Relaxed structures: C6H4ClN3

In C6H4ClN3, every Cl atom was replaced by F, Br or I. Each began in the structure of C6H4ClN3, and the atoms and the lattice relaxed within its symmetry.

C6H4ClN3 (Fdd2), relaxed in rVV10:
{"group": "Fdd2", "cell": {"a": 14.241, "b": 22.217, "c": 7.929}, "sites": [["C", "16b", 0.0162, 0.3721, 0.0159], ["C", "16b", 0.0305, 0.3102, 0.0486], ["C", "16b", 0.0731, 0.0843, 0.9274], ["C", "16b", 0.0804, 0.4166, 0.0639], ["C", "16b", 0.0892, 0.1463, 0.8947], ["C", "16b", 0.1126, 0.2904, 0.1303], ["Cl", "16b", 0.1232, 0.314, 0.606], ["H", "16b", 0.009, 0.0713, 0.9931], ["H", "16b", 0.0362, 0.1789, 0.9327], ["H", "16b", 0.0684, 0.4641, 0.0382], ["H", "16b", 0.124, 0.243, 0.1577], ["N", "16b", 0.0468, 0.2209, 0.4894], ["N", "16b", 0.0695, 0.1267, 0.437], ["N", "16b", 0.1069, 0.1827, 0.4221]]}

C6H4ClN3 (Fdd2), relaxed in r2SCAN+D3(BJ):
{"group": "Fdd2", "cell": {"a": 14.258, "b": 22.236, "c": 7.987}, "sites": [["C", "16b", 0.0169, 0.3718, 0.0165], ["C", "16b", 0.0311, 0.3104, 0.0495], ["C", "16b", 0.0735, 0.0847, 0.926], ["C", "16b", 0.0806, 0.4162, 0.0625], ["C", "16b", 0.0894, 0.1462, 0.8924], ["C", "16b", 0.1127, 0.291, 0.1305], ["Cl", "16b", 0.125, 0.3167, 0.6103], ["H", "16b", 0.0099, 0.0719, 0.9908], ["H", "16b", 0.0367, 0.1786, 0.9289], ["H", "16b", 0.0688, 0.4633, 0.0363], ["H", "16b", 0.124, 0.244, 0.1584], ["N", "16b", 0.0453, 0.2207, 0.4912], ["N", "16b", 0.0681, 0.1276, 0.4389], ["N", "16b", 0.1046, 0.1832, 0.4249]]}

C6H4ClN3 (Fdd2), relaxed in HSE06+D3(BJ):
{"group": "Fdd2", "cell": {"a": 14.178, "b": 22.292, "c": 8.165}, "sites": [["C", "16b", 0.0184, 0.128, 0.4841], ["C", "16b", 0.0318, 0.189, 0.451], ["C", "16b", 0.0736, 0.4153, 0.5726], ["C", "16b", 0.0823, 0.084, 0.4373], ["C", "16b", 0.0886, 0.3541, 0.6067], ["C", "16b", 0.1125, 0.2085, 0.3685], ["Cl", "16b", 0.1221, 0.4325, 0.1405], ["H", "16b", 0.0104, 0.4281, 0.5071], ["H", "16b", 0.0358, 0.3218, 0.5696], ["H", "16b", 0.0711, 0.037, 0.4637], ["H", "16b", 0.1232, 0.2554, 0.3403], ["N", "16b", 0.0444, 0.2803, 0.0107], ["N", "16b", 0.0659, 0.3727, 0.0633], ["N", "16b", 0.1021, 0.3176, 0.0776]]}

C6H4FN3 (Fdd2), relaxed in rVV10:
{"group": "Fdd2", "cell": {"a": 14.083, "b": 22.377, "c": 7.39}, "sites": [["C", "16b", 0.0392, 0.1188, 0.4916], ["C", "16b", 0.0507, 0.1812, 0.467], ["C", "16b", 0.0561, 0.4114, 0.556], ["C", "16b", 0.0685, 0.3491, 0.5847], ["C", "16b", 0.1039, 0.0762, 0.4278], ["C", "16b", 0.1203, 0.4531, 0.6211], ["F", "16b", 0.0936, 0.4335, 0.1352], ["H", "16b", 0.0063, 0.0739, 0.9813], ["H", "16b", 0.015, 0.318, 0.5345], ["H", "16b", 0.0946, 0.0286, 0.4512], ["H", "16b", 0.1116, 0.0008, 0.0976], ["N", "16b", 0.0253, 0.289, 0.0448], ["N", "16b", 0.0443, 0.3825, 0.0852], ["N", "16b", 0.0837, 0.3287, 0.1152]]}

C6H4FN3 (Fdd2), relaxed in r2SCAN+D3(BJ):
{"group": "Fdd2", "cell": {"a": 14.123, "b": 22.522, "c": 7.38}, "sites": [["C", "16b", 0.041, 0.1194, 0.4909], ["C", "16b", 0.0523, 0.181, 0.4673], ["C", "16b", 0.0557, 0.4116, 0.5572], ["C", "16b", 0.0679, 0.3501, 0.5853], ["C", "16b", 0.1052, 0.0773, 0.4274], ["C", "16b", 0.1194, 0.4529, 0.6222], ["F", "16b", 0.0896, 0.4314, 0.1336], ["H", "16b", 0.0061, 0.0738, 0.9831], ["H", "16b", 0.0149, 0.3195, 0.535], ["H", "16b", 0.096, 0.0303, 0.4501], ["H", "16b", 0.1109, 0.5, 0.5992], ["N", "16b", 0.0231, 0.2899, 0.0451], ["N", "16b", 0.042, 0.382, 0.0827], ["N", "16b", 0.0805, 0.3292, 0.1139]]}

C6H4FN3 (Fdd2), relaxed in HSE06+D3(BJ):
{"group": "Fdd2", "cell": {"a": 14.001, "b": 22.589, "c": 7.692}, "sites": [["C", "16b", 0.0413, 0.1192, 0.4901], ["C", "16b", 0.0525, 0.1803, 0.4647], ["C", "16b", 0.0557, 0.4104, 0.5585], ["C", "16b", 0.0679, 0.3492, 0.5878], ["C", "16b", 0.1054, 0.077, 0.4286], ["C", "16b", 0.1193, 0.4516, 0.6205], ["F", "16b", 0.0873, 0.43, 0.1363], ["H", "16b", 0.0063, 0.0754, 0.9856], ["H", "16b", 0.0149, 0.3185, 0.5394], ["H", "16b", 0.0964, 0.0302, 0.4521], ["H", "16b", 0.1108, 0.4984, 0.5966], ["N", "16b", 0.0224, 0.2906, 0.0411], ["N", "16b", 0.0411, 0.3819, 0.0811], ["N", "16b", 0.0786, 0.3294, 0.1105]]}

C6H4BrN3 (Fdd2), relaxed in rVV10:
{"group": "Fdd2", "cell": {"a": 14.35, "b": 22.562, "c": 8.218}, "sites": [["Br", "16b", 0.1182, 0.3053, 0.5983], ["C", "16b", 0.0132, 0.3646, 0.0171], ["C", "16b", 0.023, 0.3039, 0.0557], ["C", "16b", 0.0785, 0.0736, 0.9219], ["C", "16b", 0.0812, 0.4066, 0.059], ["C", "16b", 0.09, 0.1348, 0.8864], ["C", "16b", 0.1036, 0.2821, 0.1326], ["H", "16b", 0.0154, 0.0596, 0.9849], ["H", "16b", 0.0346, 0.1653, 0.9208], ["H", "16b", 0.0724, 0.4535, 0.0321], ["H", "16b", 0.1115, 0.2354, 0.1624], ["N", "16b", 0.0579, 0.2231, 0.5044], ["N", "16b", 0.0722, 0.1308, 0.4435], ["N", "16b", 0.1149, 0.1832, 0.438]]}

C6H4BrN3 (Fdd2), relaxed in r2SCAN+D3(BJ):
{"group": "Fdd2", "cell": {"a": 14.389, "b": 22.136, "c": 8.404}, "sites": [["Br", "16b", 0.1175, 0.309, 0.6024], ["C", "16b", 0.0114, 0.3634, 0.0174], ["C", "16b", 0.0214, 0.3022, 0.0588], ["C", "16b", 0.0786, 0.4065, 0.0545], ["C", "16b", 0.0817, 0.0737, 0.9205], ["C", "16b", 0.0931, 0.1353, 0.8811], ["C", "16b", 0.1013, 0.2811, 0.1354], ["H", "16b", 0.0191, 0.0601, 0.9826], ["H", "16b", 0.0383, 0.1666, 0.9116], ["H", "16b", 0.0698, 0.4536, 0.0246], ["H", "16b", 0.1094, 0.2342, 0.1675], ["N", "16b", 0.0584, 0.2257, 0.5104], ["N", "16b", 0.0735, 0.1332, 0.4461], ["N", "16b", 0.1149, 0.1863, 0.4442]]}

C6H4BrN3 (Fdd2), relaxed in HSE06+D3(BJ):
{"group": "Fdd2", "cell": {"a": 14.307, "b": 22.017, "c": 8.526}, "sites": [["Br", "16b", 0.1201, 0.1896, 0.8979], ["C", "16b", 0.0119, 0.1359, 0.4832], ["C", "16b", 0.0211, 0.1971, 0.4421], ["C", "16b", 0.0794, 0.0928, 0.4451], ["C", "16b", 0.0824, 0.4259, 0.578], ["C", "16b", 0.0931, 0.3641, 0.6176], ["C", "16b", 0.1005, 0.2183, 0.3641], ["H", "16b", 0.0202, 0.4397, 0.5152], ["H", "16b", 0.038, 0.3327, 0.5863], ["H", "16b", 0.0713, 0.0454, 0.4749], ["H", "16b", 0.1081, 0.2655, 0.332], ["N", "16b", 0.0586, 0.2748, 0.9916], ["N", "16b", 0.0723, 0.3674, 0.0563], ["N", "16b", 0.1134, 0.3141, 0.0588]]}

C6H4IN3 (Fdd2), relaxed in r2SCAN+D3(BJ):
{"group": "Fdd2", "cell": {"a": 14.745, "b": 23.323, "c": 8.533}, "sites": [["C", "16b", 0.0161, 0.3577, 0.0199], ["C", "16b", 0.0231, 0.2997, 0.0627], ["C", "16b", 0.0809, 0.067, 0.9155], ["C", "16b", 0.0849, 0.3971, 0.0522], ["C", "16b", 0.0889, 0.1255, 0.8749], ["C", "16b", 0.1007, 0.2781, 0.1359], ["H", "16b", 0.0197, 0.053, 0.9743], ["H", "16b", 0.0332, 0.154, 0.902], ["H", "16b", 0.0783, 0.442, 0.0221], ["H", "16b", 0.1062, 0.2335, 0.1693], ["I", "16b", 0.1196, 0.3079, 0.6066], ["N", "16b", 0.057, 0.225, 0.5182], ["N", "16b", 0.067, 0.1369, 0.4513], ["N", "16b", 0.1102, 0.1863, 0.4523]]}

C6H4IN3 (Fdd2), relaxed in HSE06+D3(BJ):
{"group": "Fdd2", "cell": {"a": 14.637, "b": 23.165, "c": 8.567}, "sites": [["C", "16b", 0.0161, 0.1418, 0.4809], ["C", "16b", 0.023, 0.1999, 0.4385], ["C", "16b", 0.081, 0.4325, 0.5832], ["C", "16b", 0.085, 0.1021, 0.4467], ["C", "16b", 0.089, 0.3737, 0.6232], ["C", "16b", 0.1007, 0.2216, 0.3643], ["H", "16b", 0.0197, 0.4466, 0.5238], ["H", "16b", 0.0333, 0.345, 0.5945], ["H", "16b", 0.0784, 0.0569, 0.4761], ["H", "16b", 0.1063, 0.2665, 0.3315], ["I", "16b", 0.12, 0.1923, 0.8957], ["N", "16b", 0.0573, 0.2753, 0.9838], ["N", "16b", 0.0669, 0.3636, 0.0507], ["N", "16b", 0.1096, 0.314, 0.0501]]}
